Crystal record: Ba3Ti2SnO9 (Cm)

This crystal was built from Pb3Ti2SnO9 (Cm; itself made from PbTiO3 by substitution) by replacing Pb by Ba.

Method
We optimised the atoms and lattice with plane-wave PBE in VASP, keeping the symmetry. We then ran the hybrid HSEsol (VASP) on the result. For comparison we relaxed it with the machine-learned potential MACE-MPA-0.

Computing times, on virtual CPUs of a shared server
Method | k-points | Work | Runs | Total CPU time
PBE (VASP) | 5×5×4 | 5 cells of 15 atoms, relaxed | 37 | 2.8 h
HSEsol (VASP) | 3×3×2 | 5 cells of 15 atoms, fixed geometry | 5 | 5.8 h
MACE-MPA-0 | n/a | 5 cells of 15 atoms, relaxed, some with phonons and elastic constants | 266 | 3.4 min
This crystal was computed as one of a series. A total includes any relaxation, mostly from another method's geometry, and further runs for band edges, spin states, other properties or references, whose cells and meshes can differ.

The cell's proportions changed by 26% as it relaxed.

Structure
The crystal is monoclinic (Cm). Its primitive cell in fractional coordinates:
a, b, c = 5.773, 5.773, 7.064 Å; α, β, γ = 90.17°, 90.17°, 59.83°
O 0.6641 0.1528 0.3513
O 0.1528 0.6641 0.3513
O 0.8277 0.8277 0.6745
O 0.3275 0.8192 0.6818
O 0.8192 0.3275 0.6818
O 0.4923 0.4923 0.0081
O 0.9798 0.4943 0.006
O 0.4943 0.9798 0.006
O 0.1516 0.1516 0.3539
Ti 0.9813 0.9813 0.5146
Ti 0.6463 0.6463 0.8437
Sn 0.3181 0.3181 0.1793
Ba 0.9855 0.9855 0.0088
Ba 0.6526 0.6526 0.3497
Ba 0.3165 0.3165 0.6795

Properties
Band gap (eV): PBE gives 2.51, HSEsol gives 3.99
Formation energy (eV/atom): PBE gives −2.818, MACE-MPA-0 gives −2.921
Volume per atom (Å³): PBE gives 13.57, MACE-MPA-0 gives 13.61
Bulk modulus (GPa): MACE-MPA-0 gives 108

In PBE the gap is indirect; the valence edge is mainly O p; the conduction edge is mainly Ti d. Local-orbital LDA in the program SIESTA has no result, as its relaxation didn't settle in 14 steps.

Stability
At 0 K, MACE-MPA-0 finds no imaginary vibration in a supercell of 60 atoms.